Relaxed structures: In2Al2P3As

One point defect at a time was put into In2Al2P3As: Al vacancy (next to 1 As and 3 P); In vacancy (site 2 of 2). The perfect cell has 32 atoms. Its lattice was held, and the atoms relaxed.

In2Al2P3As (P3m1), relaxed in r2SCAN:
{"group": "P3m1", "cell": {"a": 4.048, "c": 13.343}, "sites": [["Al", "1a", 0, 0, 0.2478], ["Al", "1c", "2/3", "1/3", 0.002], ["As", "1a", 0, 0, 0.0628], ["In", "1a", 0, 0, 0.7545], ["In", "1c", "2/3", "1/3", 0.4936], ["P", "1a", 0, 0, 0.5635], ["P", "1c", "2/3", "1/3", 0.3011], ["P", "1c", "2/3", "1/3", 0.8246]]}

In2Al2P3As (P3m1), relaxed in r2SCAN+D4:
{"group": "P3m1", "cell": {"a": 4.035, "c": 13.302}, "sites": [["Al", "1a", 0, 0, 0.7521], ["Al", "1c", "2/3", "1/3", 0.9979], ["As", "1a", 0, 0, 0.9371], ["In", "1a", 0, 0, 0.2456], ["In", "1c", "2/3", "1/3", 0.5066], ["P", "1a", 0, 0, 0.4365], ["P", "1c", "2/3", "1/3", 0.1753], ["P", "1c", "2/3", "1/3", 0.699]]}

A neutral Al vacancy (next to 1 As and 3 P) in In2Al2P3As (P3m1), 32-atom cell, spin-polarized, relaxed in r2SCAN:
{"group": "P3m1", "cell": {"a": 8.096, "c": 13.343}, "sites": [["Al", "1b", "1/3", "2/3", 0.9982], ["Al", "3d", 0.0025, 0.5012, 0.7559], ["Al", "3d", 0.3218, 0.1609, 0.9946], ["As", "1a", 0, 0, 0.9196], ["As", "3d", 0.5003, 0.0005, 0.9399], ["In", "1a", 0, 0, 0.2494], ["In", "1b", "1/3", "2/3", 0.5068], ["In", "3d", 0.3366, 0.1683, 0.51], ["In", "3d", 0.5006, 0.0011, 0.2445], ["P", "1a", 0, 0, 0.4406], ["P", "1b", "1/3", "2/3", 0.1756], ["P", "1b", "1/3", "2/3", 0.6993], ["P", "3d", 0.3305, 0.1653, 0.1739], ["P", "3d", 0.3592, 0.1796, 0.699], ["P", "3d", 0.5, 0.0001, 0.4351]]}

A neutral Al vacancy (next to 1 As and 3 P) in In2Al2P3As (P3m1), 32-atom cell, spin-polarized, relaxed in PBEsol:
{"group": "P3m1", "cell": {"a": 8.075, "c": 13.287}, "sites": [["Al", "1b", "1/3", "2/3", 0.9986], ["Al", "3d", 0.0014, 0.5007, 0.7539], ["Al", "3d", 0.3224, 0.1612, 0.9932], ["As", "1a", 0, 0, 0.9141], ["As", "3d", 0, 0.5, 0.9392], ["In", "1a", 0, 0, 0.2499], ["In", "1b", "1/3", "2/3", 0.5061], ["In", "3d", 0.3356, 0.1678, 0.5122], ["In", "3d", 0.501, 0.0019, 0.2448], ["P", "1a", 0, 0, 0.4408], ["P", "1b", "1/3", "2/3", 0.1768], ["P", "1b", "1/3", "2/3", 0.6985], ["P", "3d", 0.3297, 0.1649, 0.1734], ["P", "3d", 0.3475, 0.1737, 0.7018], ["P", "3d", 0.5008, 0.0015, 0.4361]]}

A neutral Al vacancy (next to 1 As and 3 P) in In2Al2P3As (P3m1), 32-atom cell, spin-polarized, relaxed in r2SCAN+D4:
{"group": "P3m1", "cell": {"a": 8.069, "c": 13.302}, "sites": [["Al", "1b", "1/3", "2/3", 0.9982], ["Al", "3d", 0.0023, 0.5011, 0.7555], ["Al", "3d", 0.322, 0.161, 0.994], ["As", "1a", 0, 0, 0.9185], ["As", "3d", 0.5002, 0.0004, 0.9397], ["In", "1a", 0, 0, 0.2494], ["In", "1b", "1/3", "2/3", 0.5068], ["In", "3d", 0.3361, 0.168, 0.5108], ["In", "3d", 0.5007, 0.0015, 0.2446], ["P", "1a", 0, 0, 0.4404], ["P", "1b", "1/3", "2/3", 0.1757], ["P", "1b", "1/3", "2/3", 0.6992], ["P", "3d", 0.3303, 0.1652, 0.1734], ["P", "3d", 0.3557, 0.1778, 0.7], ["P", "3d", 0.5003, 0.0006, 0.4353]]}

A neutral In vacancy (site 2 of 2) in In2Al2P3As (P3m1), 32-atom cell, spin-polarized, relaxed in r2SCAN:
{"group": "P3m1", "cell": {"a": 8.096, "c": 13.343}, "sites": [["Al", "1a", 0, 0, 0.9968], ["Al", "1c", "2/3", "1/3", 0.7494], ["Al", "3d", 0.169, 0.338, 0.7489], ["Al", "3d", 0.5001, 0.0003, 0.9983], ["As", "1c", "2/3", "1/3", 0.9359], ["As", "3d", 0.1668, 0.3336, 0.9358], ["In", "1c", "2/3", "1/3", 0.2454], ["In", "3d", 0.0068, 0.5034, 0.5006], ["In", "3d", 0.1654, 0.3309, 0.2523], ["P", "1a", 0, 0, 0.1739], ["P", "1a", 0, 0, 0.7084], ["P", "1c", "2/3", "1/3", 0.4359], ["P", "3d", 0.0026, 0.5013, 0.1764], ["P", "3d", 0.1511, 0.3022, 0.4417], ["P", "3d", 0.5001, 0.0003, 0.6953]]}

A neutral In vacancy (site 2 of 2) in In2Al2P3As (P3m1), 32-atom cell, spin-polarized, relaxed in PBEsol:
{"group": "P3m1", "cell": {"a": 8.075, "c": 13.287}, "sites": [["Al", "1a", 0, 0, 0.9962], ["Al", "1c", "2/3", "1/3", 0.7479], ["Al", "3d", 0, 0.5, 0.9987], ["Al", "3d", 0.1671, 0.3343, 0.7468], ["As", "1c", "2/3", "1/3", 0.9358], ["As", "3d", 0.1668, 0.3336, 0.9352], ["In", "1c", "2/3", "1/3", 0.2457], ["In", "3d", 0.0088, 0.5044, 0.5001], ["In", "3d", 0.1649, 0.3298, 0.2543], ["P", "1a", 0, 0, 0.1744], ["P", "1a", 0, 0, 0.7019], ["P", "1c", "2/3", "1/3", 0.4363], ["P", "3d", 0, 0.5, 0.6948], ["P", "3d", 0.0036, 0.5018, 0.1778], ["P", "3d", 0.1468, 0.2936, 0.4442]]}

A neutral In vacancy (site 2 of 2) in In2Al2P3As (P3m1), 32-atom cell, spin-polarized, relaxed in r2SCAN+D4:
{"group": "P3m1", "cell": {"a": 8.069, "c": 13.302}, "sites": [["Al", "1a", 0, 0, 0.7494], ["Al", "1b", "1/3", "2/3", 0.9966], ["Al", "3d", 0.3332, 0.1666, 0.9983], ["Al", "3d", 0.5022, 0.0043, 0.7485], ["As", "1a", 0, 0, 0.936], ["As", "3d", 0.5001, 0.0002, 0.9355], ["In", "1a", 0, 0, 0.2453], ["In", "3d", 0.0029, 0.5014, 0.2529], ["In", "3d", 0.3404, 0.1702, 0.5006], ["P", "1a", 0, 0, 0.4357], ["P", "1b", "1/3", "2/3", 0.1738], ["P", "1b", "1/3", "2/3", 0.7068], ["P", "3d", 0.0337, 0.5168, 0.4424], ["P", "3d", 0.333, 0.1665, 0.6953], ["P", "3d", 0.3363, 0.1682, 0.1765]]}
